Relaxed structures: MgZr3

Biaxial strain was applied to MgZr3 in the (001) plane. Positive strain is tensile. The atoms and the rest of the lattice relaxed, so that the only stress is the imposed one.

MgZr3 (I4/mmm), relaxed in BEEF-vdW (VASP):
{"group": "I4/mmm", "cell": {"a": 4.444, "c": 9.139}, "sites": [["Mg", "2a", 0, 0, 0], ["Zr", "2b", 0, 0, 0.5], ["Zr", "4d", 0, 0.5, 0.25]]}

MgZr3 (I4/mmm), relaxed in r2SCAN+D3(BJ) (our DFT code):
{"group": "I4/mmm", "cell": {"a": 4.408, "c": 9.079}, "sites": [["Mg", "2a", 0, 0, 0], ["Zr", "2b", 0, 0, 0.5], ["Zr", "4d", 0, 0.5, 0.25]]}

MgZr3 (I4/mmm), -1.5% biaxial strain in the (001) plane, relaxed in r2SCAN (our DFT code):
{"group": "I4/mmm", "cell": {"a": 4.372, "c": 9.255}, "sites": [["Mg", "2a", 0, 0, 0], ["Zr", "2b", 0, 0, 0.5], ["Zr", "4d", 0, 0.5, 0.25]]}

MgZr3 (I4/mmm), -1.5% biaxial strain in the (001) plane, relaxed in PBEsol (our DFT code):
{"group": "I4/mmm", "cell": {"a": 4.318, "c": 9.114}, "sites": [["Mg", "2a", 0, 0, 0], ["Zr", "2b", 0, 0, 0.5], ["Zr", "4d", 0, 0.5, 0.25]]}

MgZr3 (I4/mmm), -1.5% biaxial strain in the (001) plane, relaxed in r2SCAN+D3(BJ) (our DFT code):
{"group": "I4/mmm", "cell": {"a": 4.342, "c": 9.19}, "sites": [["Mg", "2a", 0, 0, 0], ["Zr", "2b", 0, 0, 0.5], ["Zr", "4d", 0, 0.5, 0.25]]}

MgZr3 (I4/mmm), -1.5% biaxial strain in the (001) plane, relaxed in HSE06 (our DFT code):
{"group": "I4/mmm", "cell": {"a": 4.365, "c": 9.256}, "sites": [["Mg", "2a", 0, 0, 0], ["Zr", "2b", 0, 0, 0.5], ["Zr", "4d", 0, 0.5, 0.25]]}

MgZr3 (I4/mmm), -0.75% biaxial strain in the (001) plane, relaxed in r2SCAN (our DFT code):
{"group": "I4/mmm", "cell": {"a": 4.405, "c": 9.199}, "sites": [["Mg", "2a", 0, 0, 0], ["Zr", "2b", 0, 0, 0.5], ["Zr", "4d", 0, 0.5, 0.25]]}

MgZr3 (I4/mmm), -0.75% biaxial strain in the (001) plane, relaxed in PBEsol (our DFT code):
{"group": "I4/mmm", "cell": {"a": 4.35, "c": 9.058}, "sites": [["Mg", "2a", 0, 0, 0], ["Zr", "2b", 0, 0, 0.5], ["Zr", "4d", 0, 0.5, 0.25]]}

MgZr3 (I4/mmm), -0.75% biaxial strain in the (001) plane, relaxed in r2SCAN+D3(BJ) (our DFT code):
{"group": "I4/mmm", "cell": {"a": 4.375, "c": 9.135}, "sites": [["Mg", "2a", 0, 0, 0], ["Zr", "2b", 0, 0, 0.5], ["Zr", "4d", 0, 0.5, 0.25]]}

MgZr3 (I4/mmm), -0.75% biaxial strain in the (001) plane, relaxed in HSE06 (our DFT code):
{"group": "I4/mmm", "cell": {"a": 4.398, "c": 9.204}, "sites": [["Mg", "2a", 0, 0, 0], ["Zr", "2b", 0, 0, 0.5], ["Zr", "4d", 0, 0.5, 0.25]]}

MgZr3 (I4/mmm), +0.75% biaxial strain in the (001) plane, relaxed in r2SCAN (our DFT code):
{"group": "I4/mmm", "cell": {"a": 4.471, "c": 9.083}, "sites": [["Mg", "2a", 0, 0, 0], ["Zr", "2b", 0, 0, 0.5], ["Zr", "4d", 0, 0.5, 0.25]]}

MgZr3 (I4/mmm), +0.75% biaxial strain in the (001) plane, relaxed in PBEsol (our DFT code):
{"group": "I4/mmm", "cell": {"a": 4.416, "c": 8.943}, "sites": [["Mg", "2a", 0, 0, 0], ["Zr", "2b", 0, 0, 0.5], ["Zr", "4d", 0, 0.5, 0.25]]}

MgZr3 (I4/mmm), +0.75% biaxial strain in the (001) plane, relaxed in r2SCAN+D3(BJ) (our DFT code):
{"group": "I4/mmm", "cell": {"a": 4.441, "c": 9.021}, "sites": [["Mg", "2a", 0, 0, 0], ["Zr", "2b", 0, 0, 0.5], ["Zr", "4d", 0, 0.5, 0.25]]}

MgZr3 (I4/mmm), +0.75% biaxial strain in the (001) plane, relaxed in HSE06 (our DFT code):
{"group": "I4/mmm", "cell": {"a": 4.465, "c": 9.094}, "sites": [["Mg", "2a", 0, 0, 0], ["Zr", "2b", 0, 0, 0.5], ["Zr", "4d", 0, 0.5, 0.25]]}

MgZr3 (I4/mmm), +1.5% biaxial strain in the (001) plane, relaxed in r2SCAN (our DFT code):
{"group": "I4/mmm", "cell": {"a": 4.505, "c": 9.022}, "sites": [["Mg", "2a", 0, 0, 0], ["Zr", "2b", 0, 0, 0.5], ["Zr", "4d", 0, 0.5, 0.25]]}

MgZr3 (I4/mmm), +1.5% biaxial strain in the (001) plane, relaxed in PBEsol (our DFT code):
{"group": "I4/mmm", "cell": {"a": 4.449, "c": 8.883}, "sites": [["Mg", "2a", 0, 0, 0], ["Zr", "2b", 0, 0, 0.5], ["Zr", "4d", 0, 0.5, 0.25]]}

MgZr3 (I4/mmm), +1.5% biaxial strain in the (001) plane, relaxed in BEEF-vdW (VASP):
{"group": "I4/mmm", "cell": {"a": 4.511, "c": 9.015}, "sites": [["Mg", "2a", 0, 0, 0], ["Zr", "2b", 0, 0, 0.5], ["Zr", "4d", 0, 0.5, 0.25]]}

MgZr3 (I4/mmm), +1.5% biaxial strain in the (001) plane, relaxed in r2SCAN+D3(BJ) (our DFT code):
{"group": "I4/mmm", "cell": {"a": 4.474, "c": 8.961}, "sites": [["Mg", "2a", 0, 0, 0], ["Zr", "2b", 0, 0, 0.5], ["Zr", "4d", 0, 0.5, 0.25]]}

MgZr3 (I4/mmm), +1.5% biaxial strain in the (001) plane, relaxed in HSE06 (our DFT code):
{"group": "I4/mmm", "cell": {"a": 4.498, "c": 9.035}, "sites": [["Mg", "2a", 0, 0, 0], ["Zr", "2b", 0, 0, 0.5], ["Zr", "4d", 0, 0.5, 0.25]]}

MgZr3 (I4/mmm), +1.5% biaxial strain in the (001) plane, relaxed in LDA (SIESTA):
{"group": "I4/mmm", "cell": {"a": 4.411, "c": 8.801}, "sites": [["Mg", "2a", 0, 0, 0], ["Zr", "2b", 0, 0, 0.5], ["Zr", "4d", 0, 0.5, 0.25]]}

MgZr3 (I4/mmm), +1.5% biaxial strain in the (001) plane, other dimensions held, relaxed in r2SCAN (our DFT code):
{"group": "I4/mmm", "cell": {"a": 4.505, "c": 9.141}, "sites": [["Mg", "2a", 0, 0, 0], ["Zr", "2b", 0, 0, 0.5], ["Zr", "4d", 0, 0.5, 0.25]]}

MgZr3 (I4/mmm), +1.5% biaxial strain in the (001) plane, other dimensions held, relaxed in PBEsol (our DFT code):
{"group": "I4/mmm", "cell": {"a": 4.449, "c": 9.002}, "sites": [["Mg", "2a", 0, 0, 0], ["Zr", "2b", 0, 0, 0.5], ["Zr", "4d", 0, 0.5, 0.25]]}

MgZr3 (I4/mmm), +1.5% biaxial strain in the (001) plane, other dimensions held, relaxed in r2SCAN+D3(BJ) (our DFT code):
{"group": "I4/mmm", "cell": {"a": 4.474, "c": 9.079}, "sites": [["Mg", "2a", 0, 0, 0], ["Zr", "2b", 0, 0, 0.5], ["Zr", "4d", 0, 0.5, 0.25]]}

MgZr3 (I4/mmm), +1.5% biaxial strain in the (001) plane, other dimensions held, relaxed in HSE06 (our DFT code):
{"group": "I4/mmm", "cell": {"a": 4.498, "c": 9.15}, "sites": [["Mg", "2a", 0, 0, 0], ["Zr", "2b", 0, 0, 0.5], ["Zr", "4d", 0, 0.5, 0.25]]}
